Orthorhombic Be2CdZnSe4 from first principles

This crystal was modelled from Mg2CdZnTe4 (Amm2; itself made from MgCdTe2 by substitution) by replacing Te by Se, then replacing Mg by Be.

r2SCAN: meta-GGA DFT (our DFT code), gave the structure
HSE06: hybrid DFT (our DFT code), at the r2SCAN geometry
PBEsol: plane-wave DFT (our DFT code), relaxed for itself
PBEsol+SOC: plane-wave DFT (GPAW), at the r2SCAN geometry

Computing times, on virtual CPUs of a shared AMD EPYC server
Method | k-points | One run
r2SCAN (our DFT code) | 6×4×4 | 63 s on 1 CPU
PBEsol (our DFT code) | 6×4×4 | 31 s on 1 CPU
PBEsol+SOC (GPAW) | 6×4×4 | not given
rMGGAC (VASP) | 6×4×4 | not given
HSE06 (our DFT code) | 4×2×2 | 50 s on 1 CPU
RS-DDH (VASP) | 4×2×2 | not given
One run is the wall time to compute the 8-atom cell from scratch, at fixed geometry with those k-points, plus any analysis of its bands, orbitals and charges, which differs between methods. One run of RS-DDH (VASP) leaves out the run for its permittivity.

The crystal is orthorhombic (Amm2). Its primitive cell in POSCAR format:
Be2CdZnSe4
1.0
3.8644 0 0
0 3.8798 5.6622
0 -3.8798 5.6622
Be Zn Cd Se
2 1 1 4
Direct
0.5 0.0015 0.4988
0.5 0.4988 0.0015
0 0.5003 0.5003
0 0.9987 0.9987
0.5 0.1497 0.1497
0 0.1172 0.5969
0.5 0.6368 0.6368
0 0.5969 0.1172

Be has 4 Se at 2.24 to 2.34 Å; Zn has 4 Se at 2.47 Å; Cd has 4 Se at 2.58 Å.

At 0 K, r2SCAN finds no imaginary vibration at the zone centre.

Property | Method and value
Band gap (eV) | r2SCAN gives 2.37, HSE06 gives 2.84, PBEsol gives 1.76, PBEsol+SOC gives 1.60
Formation energy (eV/atom) | r2SCAN gives −0.804, PBEsol gives −0.650
Volume per atom (Å³) | r2SCAN gives 21.22, PBEsol gives 20.77
Mean static permittivity | r2SCAN gives 9.1, PBEsol gives 9.6
Bulk modulus (GPa) | PBEsol gives 67
Harmonic-mean electron mass (m_e) | r2SCAN gives 0.184, PBEsol gives 0.159
Harmonic-mean hole mass (m_e) | r2SCAN gives 0.38, PBEsol gives 0.32

In r2SCAN the gap is direct; the valence edge is mainly Se p; the conduction edge is mainly Se s and Zn s.